Relaxed structures: BiIn3O6

In BiIn3O6, one In atom in 9 (site 1 of 3) was replaced by Ge, Mo or Ce. All runs used one cell of 30 atoms, in which the atoms and the lattice relaxed.

Ge substituting for In (site 1 of 3) in BiIn3O6 (R3), 1 in 9, relaxed in PBEsol (VASP):
30
Lattice="-5.6209 0 0 2.8104 -4.8678 0 0 0 14.6325" pbc="T T T"
In -2.81 -1.623 0.278
O 0.886 -4.707 1.142
O -1.709 -3.282 1.142
O 0.823 -1.747 1.142
In 0 0 2.102
Bi 0 -3.245 2.888
O -3.466 -3.424 3.711
O -0.923 -1.29 3.711
O -4.042 -0.154 3.711
In -2.81 -1.623 4.605
In 0 0 5.3
O -1.97 -3.033 6.162
O -4.452 -1.645 6.162
O -2.009 -0.19 6.162
In 0 -3.245 6.963
Bi -2.81 -1.623 7.863
O -1.167 -4.475 8.598
O 1.648 -3.641 8.598
O -0.482 -1.62 8.598
Ge 0 0 9.485
In 0 -3.245 10.113
O -2.09 -3.465 10.804
O -4.766 -1.325 10.804
O -1.575 -0.078 10.804
In -2.81 -1.623 11.745
Bi 0 0 12.669
O -3.795 -2.868 13.305
O -1.239 -1.852 13.305
O -3.397 -0.147 13.305
In 0 -3.245 14.31

Mo substituting for In (site 1 of 3) in BiIn3O6 (R3), 1 in 9, spin-polarized, relaxed in PBEsol (VASP):
30
Lattice="-5.6506 0 0 2.8253 -4.8936 0 0 0 14.5992" pbc="T T T"
In -2.825 -1.631 0.315
O 0.883 -4.728 1.161
O -1.711 -3.295 1.161
O 0.827 -1.765 1.161
In 0 0 2.094
Bi 0 -3.262 2.909
O -3.479 -3.434 3.673
O -0.937 -1.296 3.673
O -4.06 -0.163 3.673
In -2.825 -1.631 4.589
In 0 0 5.264
O -1.96 -3.072 6.092
O -4.505 -1.66 6.092
O -2.01 -0.162 6.092
In 0 -3.262 6.952
Bi -2.825 -1.631 7.839
O -1.049 -4.537 8.525
O 1.628 -3.534 8.525
O -0.579 -1.716 8.525
Mo 0 0 9.474
In 0 -3.262 10.069
O -2.055 -3.422 10.825
O -4.761 -1.403 10.825
O -1.659 -0.069 10.825
In -2.825 -1.631 11.761
Bi 0 0 12.62
O -3.787 -2.912 13.33
O -1.235 -1.823 13.33
O -3.454 -0.158 13.33
In 0 -3.262 14.286

Ce substituting for In (site 1 of 3) in BiIn3O6 (R3), 1 in 9, spin-polarized, relaxed in PBEsol (VASP):
30
Lattice="-5.7049 0 0 2.8525 -4.9406 0 0 0 14.8685" pbc="T T T"
In -2.852 -1.647 0.411
O 0.88 -4.758 1.207
O -1.708 -3.324 1.207
O 0.828 -1.799 1.207
In 0 0 2.098
Bi 0 -3.294 2.944
O -3.494 -3.463 3.679
O -0.959 -1.295 3.679
O -4.104 -0.183 3.679
In -2.852 -1.647 4.576
In 0 0 5.239
O -1.964 -3.127 6.107
O -4.578 -1.676 6.107
O -2.014 -0.138 6.107
In 0 -3.294 7.017
Bi -2.852 -1.647 7.759
O -0.878 -4.601 8.629
O 1.571 -3.4 8.629
O -0.693 -1.88 8.629
Ce 0 0 9.591
In 0 -3.294 10.276
O -1.98 -3.384 11.172
O -4.793 -1.534 11.172
O -1.785 -0.023 11.172
In -2.852 -1.647 12.118
Bi 0 0 12.952
O -3.78 -2.975 13.692
O -1.239 -1.786 13.692
O -3.538 -0.18 13.692
In 0 -3.294 14.586
